Crystal record: Hf8Co4SnSb3 (Cm)

Hf8Co4SnSb3 was modelled from Hf2CoSn (P21/m) by replacing 75% of the Sn by Sb in an ordered pattern.

The geometry is from r2SCAN (our DFT code, 500 eV cutoff) under symmetry constraints. Single-point runs followed with the hybrid HSE06 (our DFT code). Values from PBEsol (our DFT code) follow a separate relaxation.

Computing times, on virtual CPUs of a shared Intel Xeon server
Method | k-points | One run
r2SCAN (our DFT code) | 5×5×4 | 5.5 min on 2 CPUs
r2SCAN (VASP) | 5×5×4 | not given
PBEsol (our DFT code) | 5×5×4 | 3.2 min on 2 CPUs
r2SCAN+rVV10 (our DFT code) | 5×5×4 | 3.4 min on 2 CPUs
HSE06 (our DFT code) | 5×5×4 | 4.7 min on 12 CPUs
HSEsol (our DFT code) | 5×5×4 | 4.5 min on 12 CPUs
One run is the wall time to compute the 16-atom cell from scratch, at fixed geometry with those k-points, plus any analysis of its bands, orbitals and charges, which differs between methods.

The properties listed below are for a state with no moment on Co. HSE06 tends to make a metal's bands too wide and its moments too large, so a GGA is often nearer to measurement. The density of states is a broadened average over interpolated bands, and can be 20% or more from the value at the Fermi level itself.

The crystal is monoclinic (Cm). Its primitive cell in extended XYZ format, in Å:
16
Lattice="-5.6298 3.7319 0.0164 -5.6298 -3.7319 0.0164 3.3997 0 7.3354" pbc="T T T"
Co -6.765 -0.929 5.838
Co -1.136 -0.937 5.822
Co -6.733 0.933 1.554
Co -1.101 0.933 1.534
Sb -2.821 -0.927 2.137
Sb -8.45 -0.939 2.154
Sb -5.039 0.933 5.234
Sn 0.601 0.933 5.207
Hf -5.611 -0.935 2.952
Hf -5.611 2.801 2.952
Hf -2.248 -2.799 4.415
Hf -2.234 0.933 4.433
Hf -3.446 -0.938 6.977
Hf -3.446 2.804 6.977
Hf -4.419 -2.799 0.387
Hf -4.421 0.933 0.371

At 0 K, the machine-learned potential PET-OMat-S finds no imaginary vibration in a supercell of 64 atoms.

Formation energy (eV/atom): r2SCAN gives −0.446, PBEsol gives −0.494
Volume per atom (Å³): r2SCAN gives 19.29, PBEsol gives 18.82
Density of states within 0.4 eV of E_F (states/eV per atom): r2SCAN gives 0.62, HSE06 gives 0.45, PBEsol gives 0.73

It has no band gap in r2SCAN, and the states at the Fermi level are mainly Hf d and Co d. It has none in HSE06 or HSEsol either.